Trigonal Ba6Pt2Au from first principles

The starting structure is a calculated one from the Alexandria database (agm005639818).

We optimised the atoms and lattice with plane-wave r2SCAN in our DFT code, keeping the symmetry. For comparison we relaxed it with PBEsol (our DFT code) and the machine-learned potential PET-MAD-S 1.6.

Computing times, on virtual CPUs of a shared AMD EPYC server
Method | k-points | One run
r2SCAN (our DFT code) | 5×5×5 | 80 s on 1 CPU
r2SCAN (VASP) | 5×5×5 | not given
PBEsol (our DFT code) | 5×5×5 | 35 s on 1 CPU
r2SCAN+rVV10+SOC (our DFT code) | 5×5×5 | 41 s on 4 CPUs
HSE06 (our DFT code) | 5×5×5 | 46 s on 8 CPUs
PET-MAD-S 1.6 | n/a | under 1 s on 1 CPU
One run is the wall time to compute the 9-atom cell from scratch, at fixed geometry with those k-points, plus any analysis of its bands, orbitals and charges, which differs between methods.

The density of states is a broadened average over interpolated bands, and can be 20% or more from the value at the Fermi level itself.

The crystal is trigonal (P-31m). Its primitive cell in POSCAR format:
Ba6Pt2Au
1.0
8.0254 0 0
-4.0127 6.9502 0
0 0 7.6758
Ba Pt Au
6 2 1
Direct
0.3465 0 0.2226
0.6535 0 0.7774
0 0.3465 0.2226
0 0.6535 0.7774
0.6535 0.6535 0.2226
0.3465 0.3465 0.7774
0.3333 0.6667 0
0.6667 0.3333 0
0 0 0

Property | Method and value
Formation energy (eV/atom) | r2SCAN gives −0.678, PBEsol gives −0.572, PET-MAD-S 1.6 gives −0.670
Volume per atom (Å³) | r2SCAN gives 47.57, PBEsol gives 44.25, PET-MAD-S 1.6 gives 45.70
Bulk modulus (GPa) | PBEsol gives 14, PET-MAD-S 1.6 gives 19
Density of states at E_F (states/eV per atom) | r2SCAN gives 0.63, PBEsol gives 0.63
Shear modulus (GPa) | PBEsol gives 7, PET-MAD-S 1.6 gives 8
Debye temperature from elasticity (K) | PBEsol gives 100, PET-MAD-S 1.6 gives 112
Highest phonon at Γ (cm⁻¹) | PBEsol gives 103, PET-MAD-S 1.6 gives 106

It has no band gap in r2SCAN. It has none in HSE06 either.

At 0 K, PBEsol finds no imaginary vibration at the zone centre.